Relaxed structures: MoTe2

The amount of As in MoTe2 was varied, by putting it in place of one Te atom (site 2 of 4) in cells of 24 and 12 atoms. In each cell the atoms and the lattice relaxed.

As substituting for Te (site 2 of 4) in MoTe2 (P21/m), 6.25% As, relaxed in r2SCAN+D3(BJ):
24
Lattice="0 -6.9903 0 6.3292 -3.4952 0.2949 -0.3298 3.4952 13.7377" pbc="T T T"
Mo 1.173 -6.117 0.241
Mo 1.192 -2.621 0.2
As 3.573 -6.117 1.189
Te 3.641 -2.621 1.629
Te 0.442 -4.358 2.132
Te 0.442 -0.885 2.132
Te 3.526 -4.387 4.956
Te 3.526 -0.856 4.956
Te 0.309 0.874 5.445
Te 0.311 -2.621 5.454
Mo 4.093 -6.117 6.949
Mo 4.085 -2.621 6.923
Mo 1.806 -4.376 7.043
Mo 1.806 -0.867 7.043
Te 5.582 -7.868 8.544
Te 5.582 -4.365 8.544
Te 2.372 -6.117 9.024
Te 2.371 -2.621 9.013
Te 5.693 -2.621 11.969
Te 5.629 -6.117 12.076
Te 2.496 -4.358 12.524
Te 2.496 -0.884 12.524
Mo 4.922 -4.283 13.942
Mo 4.922 -0.96 13.942

As substituting for Te (site 2 of 4) in MoTe2 (P21/m), 6.25% As, relaxed in rVV10:
24
Lattice="0 -7.118 0 6.4219 -3.559 0.2774 -0.3783 3.559 13.8636" pbc="T T T"
Mo 1.133 -6.228 0.237
Mo 1.15 -2.669 0.193
As 3.582 -6.228 1.229
Te 3.652 -2.669 1.636
Te 0.406 -4.437 2.162
Te 0.406 -0.901 2.162
Te 3.602 -4.468 4.973
Te 3.602 -0.871 4.973
Te 0.348 -2.669 5.497
Te 0.345 0.89 5.486
Mo 4.179 -6.228 7
Mo 4.17 -2.669 6.972
Mo 1.871 -4.46 7.109
Mo 1.871 -0.879 7.109
Te 5.696 -8.012 8.619
Te 5.696 -4.445 8.619
Te 2.441 -6.228 9.126
Te 2.44 -2.669 9.11
Te 5.672 -2.669 12.029
Te 5.607 -6.228 12.144
Te 2.425 -4.436 12.61
Te 2.425 -0.902 12.61
Mo 4.901 -4.354 14.043
Mo 4.901 -0.985 14.043

As substituting for Te (site 2 of 4) in MoTe2 (P21/m), 12.5% As, relaxed in r2SCAN+D3(BJ):
12
Lattice="0 -3.4707 0 -6.3463 0 -0.2793 0.3608 0 -13.5234" pbc="T T T"
Mo -0.723 -0.868 -13.56
Mo -4.787 -2.603 -13.55
As -2.372 -2.603 -12.472
Te -5.509 -0.868 -11.64
Te -2.482 -0.868 -9.007
Te -5.705 -2.603 -8.474
Mo -1.908 -2.603 -7.013
Mo -4.195 -0.868 -6.907
Te -0.405 -0.868 -5.414
Te -3.62 -2.603 -4.926
Te -0.348 -2.603 -1.964
Te -3.499 -0.868 -1.413

As substituting for Te (site 2 of 4) in MoTe2 (P21/m), 12.5% As, relaxed in rVV10:
12
Lattice="0 -3.5344 0 -6.4373 0 -0.2413 0.4536 0 -13.6787" pbc="T T T"
Mo -4.831 -2.651 -13.681
As -2.364 -2.651 -12.58
Te -5.544 -0.884 -11.733
Te -2.426 -0.884 -9.1
Te -5.689 -2.651 -8.532
Mo -1.841 -2.651 -7.072
Mo -4.144 -0.884 -6.944
Te -0.302 -0.884 -5.453
Te -3.563 -2.651 -4.931
Te -0.423 -2.651 -2.014
Te -3.622 -0.884 -1.432
Mo -1.154 -0.884 -0.048
